Relaxed structures: SrCaPtAl

Films of SrCaPtAl with (11-20) faces were cut to different thicknesses. Each has the bulk's composition, and bare surfaces. Indices refer to the conventional cell of the ordered crystal (R3m). The in-plane lattice was held at the bulk's, and all atoms relaxed.

SrCaPtAl (R3m), relaxed in PBEsol:
{"group": "R3m", "cell": {"a": 4.303, "c": 22.873}, "sites": [["Al", "3a", 0, 0, 0.2396], ["Ca", "3a", 0, 0, 0.8244], ["Pt", "3a", 0, 0, 0.5732], ["Sr", "3a", 0, 0, 0.9998]]}

SrCaPtAl (R3m), relaxed in r2SCAN+SOC:
{"group": "R3m", "cell": {"a": 4.296, "c": 23.764}, "sites": [["Al", "3a", 0, 0, 0.7603], ["Ca", "3a", 0, 0, 0.175], ["Pt", "3a", 0, 0, 0.4267], ["Sr", "3a", 0, 0, 0.0009]]}

The (11-20) surface of SrCaPtAl (R3m), 6.5 Å film, relaxed in r2SCAN:
12
Lattice="8.2896 0.1115 0 -2.3274 7.0778 0 0 0 17.3143" pbc="T T F"
Sr -1.106 3.676 6.395
Al 1.776 1.826 6.521
Ca 2.734 4.903 6.647
Pt 0.195 6.587 6.691
Ca 3.973 1.211 8.657
Pt 1.214 2.98 8.657
Al 0.494 5.313 8.657
Sr -2.303 7.047 8.657
Pt 0.195 6.587 10.623
Ca 2.734 4.903 10.667
Al 1.776 1.826 10.793
Sr -1.106 3.676 10.92

The (11-20) surface of SrCaPtAl (R3m), 6.5 Å film, relaxed in PBEsol:
12
Lattice="8.0182 0.0212 0 -2.3284 7.0807 0 0 0 17.3143" pbc="T T F"
Sr -1.114 3.657 6.392
Al 1.728 1.814 6.491
Ca 2.573 4.893 6.624
Pt 0.099 6.56 6.69
Ca 3.838 1.135 8.657
Pt 1.174 2.953 8.657
Al 0.394 5.272 8.657
Sr -2.296 7.056 8.657
Pt 0.099 6.56 10.624
Ca 2.573 4.893 10.69
Al 1.728 1.814 10.823
Sr -1.114 3.657 10.922

The (11-20) surface of SrCaPtAl (R3m), 8.6 Å film, relaxed in r2SCAN:
16
Lattice="8.2896 0.1115 0 -2.3274 7.0778 0 0 0 19.4714" pbc="T T F"
Al 1.825 1.766 6.299
Sr -1 3.753 6.379
Ca 2.667 4.927 6.702
Pt 0.209 6.56 6.816
Pt 1.283 2.97 8.416
Sr 8.276 0.12 8.507
Ca 3.929 1.283 8.618
Al 0.48 5.347 8.871
Al 1.643 1.808 10.6
Ca 2.765 4.821 10.853
Sr 7.112 3.659 10.965
Pt 0.119 6.509 11.056
Pt 1.373 3.021 12.656
Ca 3.831 1.388 12.769
Sr 0.164 0.214 13.093
Al 0.661 5.305 13.173

The (11-20) surface of SrCaPtAl (R3m), 8.6 Å film, relaxed in PBEsol:
16
Lattice="8.0182 0.0212 0 -2.3284 7.0807 0 0 0 19.4714" pbc="T T F"
Al 1.759 1.754 6.293
Sr -1.042 3.727 6.417
Ca 2.537 4.905 6.692
Pt 0.117 6.538 6.812
Pt 1.22 2.947 8.421
Sr 7.995 0.023 8.511
Ca 3.806 1.231 8.628
Al 0.41 5.323 8.867
Al 1.574 1.783 10.605
Ca 2.642 4.771 10.844
Sr 6.831 3.563 10.961
Pt 0.056 6.488 11.05
Pt 1.282 2.998 12.659
Ca 3.701 1.365 12.779
Sr 0.122 0.186 13.054
Al 0.595 5.294 13.179

The (11-20) surface of SrCaPtAl (R3m), 10.8 Å film, relaxed in r2SCAN:
20
Lattice="8.2896 0.1115 0 -2.3274 7.0778 0 0 0 21.6285" pbc="T T F"
Sr -0.976 3.754 6.332
Al 1.841 1.838 6.423
Ca 2.691 4.948 6.69
Pt 0.212 6.597 6.787
Sr 0.027 0.016 8.57
Pt 1.309 2.994 8.582
Ca 3.922 1.238 8.723
Al 0.482 5.313 8.784
Al 1.661 1.87 10.814
Sr 7.039 3.562 10.814
Ca 2.777 4.797 10.814
Pt 0.08 6.561 10.814
Al 0.482 5.313 12.845
Ca 3.922 1.238 12.905
Pt 1.309 2.994 13.046
Sr 0.027 0.016 13.058
Pt 0.212 6.597 14.841
Ca 2.691 4.948 14.938
Al 1.841 1.838 15.205
Sr -0.976 3.754 15.297

The (11-20) surface of SrCaPtAl (R3m), 10.8 Å film, relaxed in PBEsol:
20
Lattice="8.0182 0.0212 0 -2.3284 7.0807 0 0 0 21.6285" pbc="T T F"
Al 1.775 1.815 6.413
Sr -1.029 3.72 6.391
Ca 2.557 4.925 6.684
Pt 0.118 6.57 6.795
Sr 0.017 0.013 8.587
Pt 1.241 2.972 8.574
Ca 3.8 1.195 8.725
Al 0.41 5.288 8.793
Al 1.598 1.86 10.814
Sr 6.762 3.459 10.814
Ca 2.659 4.761 10.814
Pt 0.016 6.555 10.814
Al 0.41 5.288 12.835
Ca 3.8 1.195 12.904
Sr 0.017 0.013 13.041
Pt 1.241 2.972 13.054
Pt 0.118 6.57 14.833
Ca 2.557 4.925 14.945
Al 1.775 1.815 15.216
Sr -1.029 3.72 15.237

The (11-20) surface of SrCaPtAl (R3m), 12.9 Å film, relaxed in r2SCAN:
24
Lattice="8.2896 0.1115 0 -2.3274 7.0778 0 0 0 23.7856" pbc="T T F"
Sr -0.971 3.774 6.341
Al 1.866 1.838 6.389
Ca 2.729 4.956 6.716
Pt 0.248 6.603 6.78
Sr 0.021 0.026 8.501
Pt 1.3 3.005 8.523
Ca 3.944 1.258 8.694
Al 0.496 5.35 8.805
Al 1.648 1.822 10.721
Sr 7.076 3.605 10.854
Ca 2.729 4.793 10.885
Pt 0.107 6.541 10.916
Ca 3.893 1.254 12.901
Pt 1.271 3.002 12.869
Sr 5.913 7.144 12.932
Al 0.484 5.361 13.064
Al 1.66 1.811 14.98
Ca 2.78 4.797 15.092
Sr -1.143 3.565 15.285
Pt 0.136 6.544 15.262
Pt 1.412 3.064 17.006
Ca 3.893 1.417 17.07
Sr 0.193 0.235 17.445
Al 0.703 5.377 17.397

The (11-20) surface of SrCaPtAl (R3m), 12.9 Å film, relaxed in PBEsol:
24
Lattice="8.0182 0.0212 0 -2.3284 7.0807 0 0 0 23.7856" pbc="T T F"
Al 1.806 1.803 6.372
Sr -1.016 3.732 6.381
Ca 2.592 4.921 6.696
Pt 0.158 6.56 6.764
Sr 0.021 0.026 8.514
Pt 1.237 2.981 8.511
Ca 3.811 1.206 8.69
Al 0.419 5.322 8.802
Al 1.58 1.824 10.726
Sr 6.797 3.525 10.869
Ca 2.596 4.767 10.881
Pt 0.028 6.537 10.906
Ca 3.76 1.226 12.904
Pt 1.193 2.997 12.879
Sr 5.633 7.066 12.917
Al 0.416 5.365 13.059
Al 1.583 1.781 14.983
Ca 2.647 4.746 15.095
Sr -1.144 3.566 15.271
Pt 0.073 6.521 15.274
Pt 1.322 3.019 17.022
Ca 3.757 1.381 17.09
Sr 0.148 0.192 17.404
Al 0.642 5.343 17.414

The (11-20) surface of SrCaPtAl (R3m), 12.9 Å film, relaxed in r2SCAN+SOC:
24
Lattice="8.3049 0.1203 0 -2.324 7.0676 0 0 0 23.7856" pbc="T T F"
Sr -0.958 3.763 6.345
Al 1.877 1.821 6.406
Ca 2.744 4.945 6.731
Pt 0.262 6.583 6.777
Sr 0.029 0.025 8.513
Pt 1.306 3.005 8.526
Ca 3.945 1.256 8.708
Al 0.502 5.347 8.81
Al 1.646 1.836 10.729
Sr 7.091 3.62 10.854
Ca 2.732 4.799 10.889
Pt 0.104 6.545 10.911
Ca 3.894 1.265 12.897
Pt 1.266 3.012 12.874
Sr 5.929 7.154 12.932
Al 0.484 5.37 13.057
Al 1.664 1.813 14.976
Ca 2.783 4.79 15.077
Sr -1.133 3.559 15.273
Pt 0.144 6.539 15.259
Pt 1.424 3.049 17.009
Ca 3.906 1.411 17.055
Sr 0.204 0.229 17.44
Al 0.715 5.355 17.379
